Crystal record: Cu3InTiSe4 (P-43m)

Cu3InTiSe4 was modelled from Ag3InTiSe4 (P-43m) by replacing Ag by Cu.

The geometry is from HSE06 (VASP, 500 eV cutoff) under symmetry constraints. Values from r2SCAN (VASP), the machine-learned potential MACE-MPA-0 and rMS-RPBEl (VASP) follow a separate relaxation.

Computing times, on virtual CPUs of a shared Intel Xeon server
Method | k-points | One run
HSE06 (VASP) | 3×3×3 | not given
r2SCAN (VASP) | 4×4×4 | not given
rMS-RPBEl (VASP) | 4×4×4 | not given
SCAN (GPAW) | 4×4×4 | 6.7 min on 4 CPUs
M06-SX (VASP) | 3×3×3 | not given
MACE-MPA-0 | n/a | under 1 s on 1 CPU
One run is the wall time to compute the 9-atom cell from scratch, at fixed geometry with those k-points, plus any analysis of its bands, orbitals and charges, which differs between methods. Semilocal runs correct the energies, forces and stresses of HSE06 (VASP) and M06-SX (VASP) for a coarse k-mesh, and a single run's time leaves them out.

A machine-learned potential finds that this structure, once disturbed, distorts and gains at least 31 meV per atom. rMS-RPBEl is a regularised meta-GGA “made simple”, meant for molecules on metals. rMS-RPBEl typically makes a semiconductor's gap 0.8 eV too narrow. The HSE06 k-mesh is coarse, which can put its gap about 0.05 eV off.

data_Cu3InTiSe4
_symmetry_space_group_name_H-M 'P-43m'
_symmetry_Int_Tables_number 215
_cell_length_a 6.073
_cell_length_b 6.073
_cell_length_c 6.073
_cell_angle_alpha 90
_cell_angle_beta 90
_cell_angle_gamma 90
loop_
_atom_site_label
_atom_site_fract_x
_atom_site_fract_y
_atom_site_fract_z
Ti1 0.5 0.5 0.5
Se1 0.2754 0.2754 0.2754
Cu1 0 0.5 0.5
In1 0 0 0

In has 4 Se at 2.90 Å.

Property | Method and value
Band gap (eV) | HSE06 gives 2.13, r2SCAN gives 1.39, rMS-RPBEl gives 1.42
Formation energy (eV/atom) | HSE06 gives −0.604, r2SCAN gives −0.525, MACE-MPA-0 gives −0.410, rMS-RPBEl gives −0.358
Volume per atom (Å³) | HSE06 gives 24.88, r2SCAN gives 24.19, MACE-MPA-0 gives 25.19, rMS-RPBEl gives 24.65
Harmonic-mean electron mass (m_e) | HSE06 gives 1.661, r2SCAN gives 1.157, rMS-RPBEl gives 1.086

At 0 K, PBEsol in the program VASP finds it unstable against strain.